Crystal record: HfMn4Zn (F-43m)

This crystal was derived from HfCu4Zn (F-43m) by replacing Cu by Mn.

We optimised the atoms and lattice with plane-wave r2SCAN in our DFT code, keeping the symmetry. We then ran PBEsol+SOC (VASP) on the result. For comparison we relaxed it with the hybrid HSE06 (our DFT code) and PBEsol (our DFT code).

Computing times, on virtual CPUs of a shared AMD EPYC server
Method | k-points | One run
r2SCAN (our DFT code) | 9×9×9 | 40 s on 1 CPU
PBEsol (our DFT code) | 9×9×9 | 24 s on 1 CPU
PBEsol+SOC (VASP) | 9×9×9 | not given
LAK (VASP) | 9×9×9 | not given
HSE06 (our DFT code) | 7×7×7 | 41 s on 4 CPUs
One run is the wall time to compute the 6-atom cell from scratch, at fixed geometry with those k-points, plus any analysis of its bands, orbitals and charges, which differs between methods.

The properties listed below are for a state with no moment on Mn. The formation energy's elemental references include antiferromagnetic fcc Mn. HSE06 tends to make a metal's bands too wide and its moments too large, so a GGA is often nearer to measurement. The density of states is a broadened average over interpolated bands, and can be 20% or more from the value at the Fermi level itself. A review of the runs doubts the formation energy from r2SCAN (our DFT code) and LAK (VASP), as a missing or small moment may come from starting with too little spin, or none.

{"space_group": "F-43m (No. 216)", "abc_angstrom": [6.733, 6.733, 6.733], "angles": [90, 90, 90], "sites": [["Mn", "16e", 0.124, 0.124, 0.624], ["Zn", "4c", 0.25, 0.25, 0.25], ["Hf", "4a", 0, 0, 0]]}

Property | Method and value
Formation energy (eV/atom) | r2SCAN gives 0.224, PBEsol gives −0.104
Volume per atom (Å³) | r2SCAN gives 12.72, HSE06 gives 12.65, PBEsol gives 12.54
Bulk modulus (GPa) | PBEsol gives 222
Density of states within 0.4 eV of E_F (states/eV per atom) | r2SCAN gives 1.13, HSE06 gives 0.73, PBEsol gives 1.23, PBEsol+SOC gives 1.27
Shear modulus (GPa) | PBEsol gives 82
Debye temperature from elasticity (K) | PBEsol gives 408

It has no band gap in r2SCAN, and the states at the Fermi level are mainly Mn d. It has none in HSE06 either. The machine-learned potential MACE-MPA-0 disagrees on the bulk modulus, giving 150 GPa. VdW-DF2 in the program VASP disagrees on the volume per atom, giving 13.79 Å³.

At 0 K, r2SCAN finds no imaginary vibration at the zone centre. In r2SCAN it is unstable against its elements.